In4SiGe3O14 (P1)

In4SiGe3O14 was derived from Y2Si2O7 (P21/c) by replacing Y by In, then replacing 75% of the Si by Ge in an ordered pattern. The last HSE06 run on this cell left a force of 0.07 eV/Å, so it isn't at rest in the electronic state that this run found.

Method
Our DFT code relaxed the cell in HSE06, with our DFT code's soft PAW datasets, plane waves to 420 eV, Gaussian smearing of 0.02 eV, and energies, forces and stresses corrected to twice the k-points along each axis by r2SCAN's change. A copy was also relaxed with the machine-learned potential MACE-MPA-0+D3(BJ).

Computing times, on virtual CPUs of a shared AMD EPYC server
Method | k-points | One run
HSE06 (our DFT code) | 3×2×3 | 83 s on 2 CPUs
r2SCAN (our DFT code) | 4×2×4 | 87 s on 1 CPU
r2SCAN+D3(BJ) (our DFT code) | 4×2×4 | 44 s on 1 CPU
DD-r2SCANH (VASP) | 3×1×2 | not given
MACE-MPA-0+D3(BJ) | n/a | under 1 s on 1 CPU
One run is the wall time to compute the 22-atom cell from scratch, at fixed geometry with those k-points, plus any analysis of its bands, orbitals and charges, which differs between methods. One run of DD-r2SCANH (VASP) leaves out the run for its permittivity. Semilocal runs correct the energies, forces and stresses of HSE06 (our DFT code) for a coarse k-mesh, and a single run's time leaves them out.

The HSE06 k-mesh is coarse, which can put its gap about 0.05 eV off.

Properties
Property | Method and value
Band gap (eV) | HSE06 gives 3.97
Formation energy (eV/atom) | HSE06 gives −1.847, MACE-MPA-0+D3(BJ) gives −1.996
Volume per atom (Å³) | HSE06 gives 12.61, MACE-MPA-0+D3(BJ) gives 12.86
Bulk modulus (GPa) | MACE-MPA-0+D3(BJ) gives 120

PBEsol in our DFT code disagrees on the band gap, giving 2.09 eV. OptB88-vdW in the program VASP disagrees on the band gap, giving 2.25 eV.

Stability
At 0 K, HSE06 finds no imaginary vibration at the zone centre.

Structure
The crystal is triclinic (P1). Its primitive cell in extended XYZ format, in Å:
22
Lattice="4.8948 -0.0041 -0.0155 -0.0089 10.4486 0.0071 -0.6275 0.0042 5.4283" pbc="T T T"
O 4.563 5.28 2.705
O 4.781 0.075 0.016
O 0.068 7.397 4.198
O 4.112 3.006 1.17
O 3.821 2.277 3.861
O 0.503 8.212 1.504
O 1.079 0.425 3.329
O 3.179 9.962 2.16
O 2.907 5.709 4.707
O 1.431 4.775 0.624
O 1.866 2.016 0.258
O 2.362 8.441 5.199
O 2.79 7.187 2.494
O 1.526 3.204 2.988
Ge 0.148 1.246 4.565
Ge 4.106 9.198 0.879
Ge 0.456 4.01 1.875
Si 3.81 6.429 3.534
In 1.864 6.803 0.5
In 2.412 3.667 4.893
In 2.703 1.567 2.188
In 1.571 8.817 3.24